Relaxed structures: LuAu2In

In LuAu2In, every Au atom was replaced by Cu or Zn. Each began in the structure of LuAu2In, and the atoms and the lattice relaxed within its symmetry.

LuAu2In (Fm-3m), relaxed in r2SCAN+SOC (our DFT code):
{"group": "Fm-3m", "cell": {"a": 6.845}, "sites": [["Au", "8c", 0.25, 0.25, 0.25], ["In", "4b", 0, 0, 0.5], ["Lu", "4a", 0, 0, 0]]}

LuAu2In (Fm-3m), relaxed in TM (VASP):
{"group": "Fm-3m", "cell": {"a": 6.811}, "sites": [["Au", "8c", 0.25, 0.25, 0.25], ["In", "4b", 0, 0, 0.5], ["Lu", "4a", 0, 0, 0]]}

LuAu2In (Fm-3m), relaxed in HSE06 (our DFT code):
{"group": "Fm-3m", "cell": {"a": 6.888}, "sites": [["Au", "8c", 0.25, 0.25, 0.25], ["In", "4b", 0, 0, 0.5], ["Lu", "4a", 0, 0, 0]]}

LuCu2In (Fm-3m), relaxed in r2SCAN (our DFT code):
{"group": "Fm-3m", "cell": {"a": 6.492}, "sites": [["Cu", "8c", 0.25, 0.25, 0.25], ["In", "4b", 0, 0, 0.5], ["Lu", "4a", 0, 0, 0]]}

LuCu2In (Fm-3m), relaxed in r2SCAN+SOC (our DFT code):
{"group": "Fm-3m", "cell": {"a": 6.487}, "sites": [["Cu", "8c", 0.25, 0.25, 0.25], ["In", "4b", 0, 0, 0.5], ["Lu", "4a", 0, 0, 0]]}

LuCu2In (Fm-3m), relaxed in TM (VASP):
{"group": "Fm-3m", "cell": {"a": 6.445}, "sites": [["Cu", "8c", 0.25, 0.25, 0.25], ["In", "4b", 0, 0, 0.5], ["Lu", "4a", 0, 0, 0]]}

LuCu2In (Fm-3m), relaxed in HSE06 (our DFT code):
{"group": "Fm-3m", "cell": {"a": 6.562}, "sites": [["Cu", "8c", 0.25, 0.25, 0.25], ["In", "4b", 0, 0, 0.5], ["Lu", "4a", 0, 0, 0]]}

LuZn2In (Fm-3m), relaxed in PBEsol (our DFT code):
{"group": "Fm-3m", "cell": {"a": 6.684}, "sites": [["In", "4b", 0, 0, 0.5], ["Lu", "4a", 0, 0, 0], ["Zn", "8c", 0.25, 0.25, 0.25]]}

LuZn2In (Fm-3m), relaxed in LDA (VASP):
{"group": "Fm-3m", "cell": {"a": 6.596}, "sites": [["In", "4b", 0, 0, 0.5], ["Lu", "4a", 0, 0, 0], ["Zn", "8c", 0.25, 0.25, 0.25]]}

LuZn2In (Fm-3m), relaxed in r2SCAN+SOC (our DFT code):
{"group": "Fm-3m", "cell": {"a": 6.724}, "sites": [["In", "4b", 0, 0, 0.5], ["Lu", "4a", 0, 0, 0], ["Zn", "8c", 0.25, 0.25, 0.25]]}

LuZn2In (Fm-3m), relaxed in TM (VASP):
{"group": "Fm-3m", "cell": {"a": 6.685}, "sites": [["In", "4b", 0, 0, 0.5], ["Lu", "4a", 0, 0, 0], ["Zn", "8c", 0.25, 0.25, 0.25]]}

LuZn2In (Fm-3m), relaxed in HSE06 (our DFT code):
{"group": "Fm-3m", "cell": {"a": 6.822}, "sites": [["In", "4b", 0, 0, 0.5], ["Lu", "4a", 0, 0, 0], ["Zn", "8c", 0.25, 0.25, 0.25]]}

LuCu2In (Fm-3m), held on the lattice of LuAu2In, relaxed in r2SCAN (our DFT code):
{"group": "Fm-3m", "cell": {"a": 6.863}, "sites": [["Cu", "8c", 0.25, 0.25, 0.25], ["In", "4b", 0, 0, 0.5], ["Lu", "4a", 0, 0, 0]]}

LuCu2In (Fm-3m), held on the lattice of LuAu2In, relaxed in LDA (VASP):
{"group": "Fm-3m", "cell": {"a": 6.75}, "sites": [["Cu", "8c", 0.25, 0.25, 0.25], ["In", "4b", 0, 0, 0.5], ["Lu", "4a", 0, 0, 0]]}

LuCu2In (Fm-3m), held on the lattice of LuAu2In, relaxed in r2SCAN+SOC (our DFT code):
{"group": "Fm-3m", "cell": {"a": 6.845}, "sites": [["Cu", "8c", 0.25, 0.25, 0.25], ["In", "4b", 0, 0, 0.5], ["Lu", "4a", 0, 0, 0]]}

LuCu2In (Fm-3m), held on the lattice of LuAu2In, relaxed in TM (VASP):
{"group": "Fm-3m", "cell": {"a": 6.811}, "sites": [["Cu", "8c", 0.25, 0.25, 0.25], ["In", "4b", 0, 0, 0.5], ["Lu", "4a", 0, 0, 0]]}

LuCu2In (Fm-3m), held on the lattice of LuAu2In, relaxed in HSE06 (our DFT code):
{"group": "Fm-3m", "cell": {"a": 6.888}, "sites": [["Cu", "8c", 0.25, 0.25, 0.25], ["In", "4b", 0, 0, 0.5], ["Lu", "4a", 0, 0, 0]]}
